Tetragonal AlLa2Y from first principles

This crystal was built from MgLa2Y (P4mm) by replacing Mg by Al.

r2SCAN: meta-GGA DFT (our DFT code), gave the structure
PBEsol: plane-wave DFT (our DFT code), relaxed for itself

Computing times, on virtual CPUs of a shared AMD EPYC server
Method | k-points | One run
r2SCAN (our DFT code) | 11×11×4 | 47 s on 1 CPU
PBEsol (our DFT code) | 11×11×4 | 25 s on 1 CPU
rMS-RPBEl (VASP) | 11×11×4 | not given
TPSS (VASP) | 11×11×4 | not given
HSE06 (our DFT code) | 9×9×3 | 86 s on 2 CPUs
HISS+SOC (our DFT code) | 9×9×3 | 3.8 min on 8 CPUs
One run is the wall time to compute the 4-atom cell from scratch, at fixed geometry with those k-points, plus any analysis of its bands, orbitals and charges, which differs between methods.

A machine-learned potential finds that this structure, once disturbed, distorts and gains at least 8 meV per atom. The plasma energy is the unscreened one, from the bands' slopes on the Fermi surface, which was sampled on a fine grid of its own, and not on the k-mesh. It is not the plasmon's energy, which is shifted by transitions between bands. Among metals that have been measured, Drude fits to optical data mostly come within 10% of such values for simple and noble metals. They are up to about 40% lower for transition metals and their compounds, and lower still for strongly correlated ones. The mean over directions is a root mean square. The product ρλ of resistivity and mean free path follows from the Fermi surface alone, which was sampled on a fine grid of its own, and not on the k-mesh. It assumes one mean free path λ for all electrons, and gives neither ρ nor λ by itself. The smaller it is, the less resistivity a thin film's or wire's surfaces add. As a guide to real films it is rough: among metals that have been measured, fits to resistivity against thickness match it for some, and are larger for most, at times tenfold. The mean over directions is a harmonic one, and can be far from the value in any one direction: here the values in the basal plane and along c differ by a factor of up to 1.6.

Property | r2SCAN | PBEsol
Formation energy (eV/atom) | −0.198 | −0.180
Volume per atom (Å³) | 31.14 | 28.74
Drude plasma energy (mean over directions), in eV | 3.51 | 3.48
Resistivity times mean free path, ρλ (mean over directions), in 10⁻¹⁶ Ω m² | 16.0 | 15.8

It has no band gap in r2SCAN, and the states at the Fermi level are mainly La d and Y d. It has none in HSE06 or HISS+SOC either.

At 0 K, PBEsol finds no imaginary vibration at the zone centre, though the machine-learned potential MACE-MPA-0 finds it unstable, with imaginary vibration in a supercell of 64 atoms (down to 27i cm⁻¹).

The crystal is tetragonal, P4mm (No. 99), with a = 3.612 Å, c = 9.549 Å. Its sites are Al 1b (1/2, 1/2, 0.762); Y 1a (0, 0, 0.571); La 1a (0, 0, 0.977), 1b (1/2, 1/2, 0.286).